Computed properties of Ca2PdAuP2 (P-6m2)

This crystal was derived from Ca2PdCuP2 (P-6m2) by replacing Cu by Au.

Method
Structure relaxed by r2SCAN in our DFT code. Relaxed separately: PBEsol (our DFT code).

Computing times, on virtual CPUs of a shared AMD EPYC server
Method | k-points | One run
r2SCAN (our DFT code) | 10×10×5 | 44 s on 1 CPU
PBEsol (our DFT code) | 10×10×5 | 27 s on 1 CPU
MS1 (VASP) | 10×10×5 | not given
SCAN (VASP) | 10×10×5 | not given
HSE06 (our DFT code) | 8×8×4 | 66 s on 4 CPUs
HSEsol+SOC (our DFT code) | 8×8×4 | 2.3 min on 12 CPUs
One run is the wall time to compute the 6-atom cell from scratch, at fixed geometry with those k-points, plus any analysis of its bands, orbitals and charges, which differs between methods.

The formation energy's elemental references include orthorhombic P. The plasma energy is the unscreened one, from the bands' slopes on the Fermi surface, which was sampled on a fine grid of its own, and not on the k-mesh. It is not the plasmon's energy, which is shifted by transitions between bands. Among metals that have been measured, Drude fits to optical data mostly come within 10% of such values for simple and noble metals. They are up to about 40% lower for transition metals and their compounds, and lower still for strongly correlated ones. The mean over directions is a root mean square, and can be far from the value in any one direction: here the values in the basal plane and along c differ more than tenfold. In so anisotropic a metal, the value for the direction that conducts least is rough, and can be off twofold or more. Spin-orbit coupling can matter with Au: in tests on metals with 5d elements, it lowered the plasma energy by 5% typically and 17% at most. The resistivity is only the part that phonons cause in a perfect, ordered crystal, by the Boltzmann equation with harmonic phonons and no thermal expansion. In tests, half of 74 compounds measured 1.1 to 2 times r2SCAN's value, or 1.2 to 2.1 times PBEsol's, in part from their defects. A quarter measured more, carbides often several times as much, and a few about a third less than was computed. Spin-orbit coupling is left out, and can matter with Au: in tests with Ta, W, Re, Ir and Pt, leaving it out put the resistivity 4 to 36% low. The mean over directions is the inverse of the mean conductivity, and is near a polycrystal's value.

Structure
The crystal is hexagonal (P-6m2). Its primitive cell in extended XYZ format, in Å:
6
Lattice="4.1519 0 0 -2.0759 3.5956 0 0 0 8.186" pbc="T T T"
P 0 2.397 4.093
P 2.076 1.199 0
Ca 0 0 1.978
Ca 0 0 6.208
Au 2.076 1.199 4.093
Pd 0 2.397 0

Properties
Formation energy (eV/atom): r2SCAN gives −1.077, PBEsol gives −0.996
Volume per atom (Å³): r2SCAN gives 20.37, PBEsol gives 19.88
Resistivity from phonons at 300 K (mean over directions), in μΩ cm: r2SCAN gives 15.8, PBEsol gives 15.9
Drude plasma energy (mean over directions), in eV: r2SCAN gives 4.11, PBEsol gives 4.06

It has no band gap in r2SCAN, and the states at the Fermi level are mainly P p and Pd d. It has none in HSE06 or HSEsol+SOC either.

Stability
At 0 K, r2SCAN finds no imaginary vibration in a supercell of 192 atoms.